Relaxed structures: InGaNAs

One point defect at a time was put into InGaNAs: N vacancy; O interstitial. The perfect cell has 36 atoms. Its lattice was held, and the atoms relaxed.

InGaNAs (P3m1), relaxed in PBE (VASP):
{"group": "P3m1", "cell": {"a": 3.807, "c": 6.27}, "sites": [["As", "1a", 0, 0, 0.1139], ["Ga", "1b", "1/3", "2/3", 0.9542], ["In", "1a", 0, 0, 0.5418], ["N", "1b", "1/3", "2/3", 0.6401]]}

A neutral N vacancy in InGaNAs (P3m1), 36-atom cell, relaxed in PBE (VASP):
{"group": "R3m", "cell": {"a": 11.422, "c": 18.811}, "sites": [["As", "9b", 0.2111, 0.1056, 0.7458], ["As", "9b", 0.22, 0.11, 0.4039], ["As", "9b", 0.2216, 0.4432, 0.7374], ["Ga", "3a", 0, 0, 0.1229], ["Ga", "3a", 0, 0, 0.4594], ["Ga", "3a", 0, 0, 0.8224], ["Ga", "18c", 0.0021, 0.3345, 0.125], ["In", "9b", 0.2158, 0.4317, 0.5939], ["In", "9b", 0.22, 0.11, 0.5997], ["In", "9b", 0.2204, 0.1102, 0.2615], ["N", "3a", 0, 0, 0.2278], ["N", "3a", 0, 0, 0.5637], ["N", "18c", 0.0005, 0.3389, 0.8966]]}

A neutral O interstitial in InGaNAs (P3m1), 36-atom cell, relaxed in PBE (VASP):
37
Lattice="0 6.5944 6.2703 -5.7109 3.2972 -6.2703 -5.7109 -3.2972 6.2703" pbc="T T T"
In -5.707 3.313 -3.787
O -5.707 4.141 -1.925
As -5.707 3.396 -0.321
Ga -9.475 1.162 0.163
Ga -1.94 1.162 0.163
Ga -5.707 7.664 0.247
Ga -5.707 1.062 0.258
Ga -7.702 4.429 0.469
Ga -3.712 4.429 0.469
N -9.467 1.137 2.113
N -1.947 1.137 2.113
N -5.707 1.158 2.228
N -5.707 7.691 2.223
N -7.681 4.425 2.412
N -3.733 4.425 2.412
In -7.62 0.058 2.816
In -3.794 0.058 2.816
In -9.56 3.241 2.933
In -1.855 3.241 2.933
In -7.629 6.639 2.879
In -3.785 6.639 2.879
In -5.707 3.346 2.951
As -7.631 0.065 5.499
As -3.783 0.065 5.499
As -7.6 6.588 5.519
As -3.815 6.588 5.519
As -9.505 3.261 5.593
As -5.707 3.292 5.613
As -1.909 3.261 5.593
Ga -5.707 1.071 6.57
Ga -7.624 4.408 6.556
Ga -3.791 4.408 6.556
N -5.707 1.076 8.54
N -7.605 4.441 8.525
N -3.81 4.441 8.525
In -5.707 3.306 9.117
As -5.707 3.3 11.8
